Relaxed structures: Hf3TiN4

One point defect at a time was put into Hf3TiN4: Ti vacancy; Hf vacancy (site 1 of 2); C interstitial. The perfect cell has 32 atoms. Its lattice was held, and the atoms relaxed.

A neutral Ti vacancy in Hf3TiN4 (I4/mmm), 32-atom cell, relaxed in PBE (VASP):
{"group": "I4/mmm", "cell": {"a": 6.339, "c": 17.899}, "sites": [["Hf", "4c", 0, 0.5, 0], ["Hf", "4e", 0, 0, 0.2526], ["Hf", "16m", 0.2478, 0.2478, 0.1224], ["N", "4e", 0, 0, 0.1302], ["N", "4e", 0, 0, 0.377], ["N", "8f", 0.25, 0.25, 0.25], ["N", "8g", 0, 0.5, 0.125], ["N", "8h", 0.2402, 0.2402, 0.5], ["Ti", "2b", 0, 0, 0.5], ["Ti", "4d", 0, 0.5, 0.25]]}

A neutral Hf vacancy (site 1 of 2) in Hf3TiN4 (I4/mmm), 32-atom cell, relaxed in PBE (VASP):
{"group": "I-42m", "cell": {"a": 6.339, "c": 17.899}, "sites": [["Hf", "2a", 0, 0, 0], ["Hf", "4c", 0, 0.5, 0], ["Hf", "4d", 0, 0.5, 0.25], ["Hf", "4e", 0, 0, 0.2466], ["Hf", "8i", 0.2399, 0.2399, 0.6203], ["N", "4e", 0, 0, 0.1232], ["N", "4e", 0, 0, 0.3708], ["N", "8h", 0, 0.5, 0.1247], ["N", "8i", 0.2444, 0.2444, 0.9997], ["N", "8i", 0.2499, 0.2499, 0.2489], ["Ti", "8i", 0.2489, 0.2489, 0.3787]]}

A neutral C interstitial in Hf3TiN4 (I4/mmm), 32-atom cell, relaxed in PBE (VASP):
33
Lattice="4.4821 -4.4821 0 -4.4821 -4.4821 0 -4.4821 0 -8.9494" pbc="T T T"
N -6.669 -4.482 -8.936
N -2.159 -4.482 -8.936
C -4.414 -6.25 -8.82
Ti -4.414 -4.36 -8.845
Ti -4.414 -0.267 -8.76
N -2.18 -6.709 -6.685
Hf -6.669 -4.467 -6.718
N -4.414 -4.453 -6.68
Hf -2.159 -4.467 -6.718
N 0.068 -4.461 -6.696
Hf -4.414 -2.224 -6.683
N -2.167 -2.227 -6.685
Hf -4.414 -6.687 -6.617
N -6.651 -4.464 -4.466
Hf -4.414 -4.452 -4.497
N -2.178 -4.464 -4.466
Hf 0.068 -4.459 -4.518
N -4.414 -2.228 -4.483
N -4.414 -6.697 -4.445
Ti -2.191 -6.709 -4.432
Ti -2.156 -2.227 -4.432
Hf 0.068 -6.626 -2.325
N -4.414 -4.55 -2.339
N 0.068 -4.428 -2.263
Hf 0.068 -2.246 -2.265
N -2.174 -6.708 -2.244
Hf -2.191 -4.471 -2.225
Hf 2.327 -4.471 -2.225
N -2.173 -2.226 -2.244
N 0.068 -7.459 -0.461
Hf -2.109 -6.723 -0.013
N 0.068 -2.283 -0.006
Hf -2.238 -2.241 -0.013
